Eu2Mn2CoSi5 (Ibam)

The starting structure is that of Ce2Co3Si5 (Ibam), with Ce replaced by Eu, and the Co on one of its sites replaced by Mn.

Method
VASP relaxed the atoms and the lattice in PBE+U, with PBE PAW potentials (Si, Mn_pv, Co, Eu), a 520 eV cutoff, Gaussian smearing of 0.1 eV, U = 6 eV on Eu f and 5×5×5 k-points along the computed cell's own vectors. The spins are collinear and spin–orbit coupling is left out, so no moment has an orbital part. An atom's moment is the part within a sphere round it, so the atoms' moments needn't add up to the cell's. In a test, such moments on V to Ni lay typically 0.2 to 0.4 μB from measured ordered moments. In a test, a search of spin orders like the one below ended with antiparallel spins for three in four known antiferromagnets, and with parallel ones for seven in eight ferromagnets.

Computing times, on virtual CPUs of a shared server
Method | k-points | Work | Runs | Total CPU time
PBE+U (VASP) | 5×5×5 | 1 cell of 20 atoms, relaxed | 5 | 35 h
A total includes any relaxation, mostly from another method's geometry, and further runs for band edges, spin states, other properties or references, whose cells and meshes can differ.

The PBE+U formation energy is against the pure elements, each relaxed by the same method, and has no fitted corrections. In a test on known compounds, such values lay typically 0.05 eV per atom from measured enthalpies, and over 0.18 in one case of ten. It doesn't show whether the crystal is stable against other compounds.

Structure
The crystal is orthorhombic (Ibam). Its 20-atom cell in extended XYZ format, in Å:
20
Lattice="-4.9022 6.0715 2.784 4.9022 -6.0715 2.784 4.9022 6.0715 -2.784" pbc="T T T"
Si 0 6.071 1.392
Si 4.902 0 1.392
Si 4.902 3.522 1.392
Si 0 2.549 4.176
Si 0 2.549 1.392
Si 4.902 3.522 -1.392
Si 8.261 1.137 0
Si -3.359 4.935 2.784
Si 1.543 1.137 2.784
Si 3.359 4.935 0
Mn 5.783 1.727 0
Mn -0.881 4.344 2.784
Mn 4.021 1.727 2.784
Mn 0.881 4.344 0
Co 0 0 4.176
Co 0 0 1.392
Eu 2.614 -1.65 2.784
Eu 2.288 7.722 0
Eu 2.288 4.421 2.784
Eu 2.614 1.65 0

Spin moments in μB, in the same order of atoms:
PBE+U: 0.08 0.08 0.03 0.03 0.03 0.03 0.02 0.02 0.02 0.02 −2.26 −2.26 −2.26 −2.26 0.42 0.42 6.65 6.65 6.65 6.65

Results
Property | Method and value
Net spin moment of the 20-atom cell | PBE+U gives 20.15 μB
Formation energy | PBE+U gives −0.367 eV/atom
Volume | PBE+U gives 16.57 Å³ per atom

In PBE+U the state given has antiparallel spins that don't cancel, and no gap or one of under 0.1 eV. Its spins started with sizes of 4 μB on Mn, 2.5 μB on Co and 7 μB on Eu. The crystal was first relaxed from a start with the spin of Eu opposed to those of the 3d metals, and two other patterns of signs were then tried at that geometry. The first state is the one given. The nearest other had antiparallel spins that don't cancel, with a net moment of 35.74 μB for this cell, and lay 21 meV per atom of Co, Eu or Mn above it. An order that wasn't tried may lie lower. The relaxation kept the symmetry of the atoms and their starting spins. Any distortions of under 0.02 Å were then averaged out.